NaLi2F3 (P21/m)

This crystal was modelled from NaLi2F3 (P2/m; itself made from LiF by substitution) by rearranging the Li and Na atoms into a pattern of space group P21/m.

Method
PBEsol: plane-wave DFT (Quantum ESPRESSO), gave the structure
HSE06@PBE: hybrid DFT (GPAW), at the PBEsol geometry
SevenNet-l3i5: machine-learned potential, relaxed for itself
LAK: meta-GGA DFT (VASP), at the PBEsol geometry

Computing times, on virtual CPUs of a shared server
Method | k-points | One run
PBEsol (Quantum ESPRESSO) | 5×8×3 | 2.3 min on 1 CPU
LAK (VASP) | 5×8×3 | not given
HSE06@PBE (GPAW) | 3×5×2 | not given
SevenNet-l3i5 | n/a | 1.5 s on 1 CPU
One run is the wall time to compute the 12-atom cell from scratch, at fixed geometry with those k-points, plus any analysis of its bands, orbitals and charges, which differs between methods.

Properties
Property | Method and value
Band gap (eV) | PBEsol gives 7.37, HSE06@PBE gives 9.72, LAK gives 8.40
Formation energy (eV/atom) | PBEsol gives −2.836, SevenNet-l3i5 gives −2.866
Volume per atom (Å³) | PBEsol gives 9.65, SevenNet-l3i5 gives 10.07
Bulk modulus (GPa) | SevenNet-l3i5 gives 45
Harmonic-mean electron mass (m_e) | PBEsol gives 0.734

In PBEsol the gap is direct; the valence edge is mainly F p; the conduction edge is mainly Na s and F s.

Stability
At 0 K, SevenNet-l3i5 finds no imaginary vibration in a supercell of 48 atoms. In PBEsol another ordering, of space group P-3m1, lies 2 meV/atom lower.

Structure
The crystal is monoclinic (P21/m). Its primitive cell in POSCAR format:
NaLi2F3
1.0
0.0345 5.355 -0.0094
-0.0058 0.0052 2.9572
7.3149 0.0659 0.0143
Li Na F
4 2 6
Direct
0.1368 0.5 0.8095
0.9879 0 0.4913
0.8353 0.5 0.1579
0.6864 0 0.8397
0.4917 0.5 0.5007
0.3316 0 0.1485
0.289 0 0.6731
0.8357 0.5 0.6638
0.6887 0 0.3148
0.5343 0.5 0.9761
0.1346 0.5 0.3343
0.9875 0 0.9853

Na has 6 F at 2.21 to 2.28 Å; Li has 6 F at 1.95 to 2.47 Å.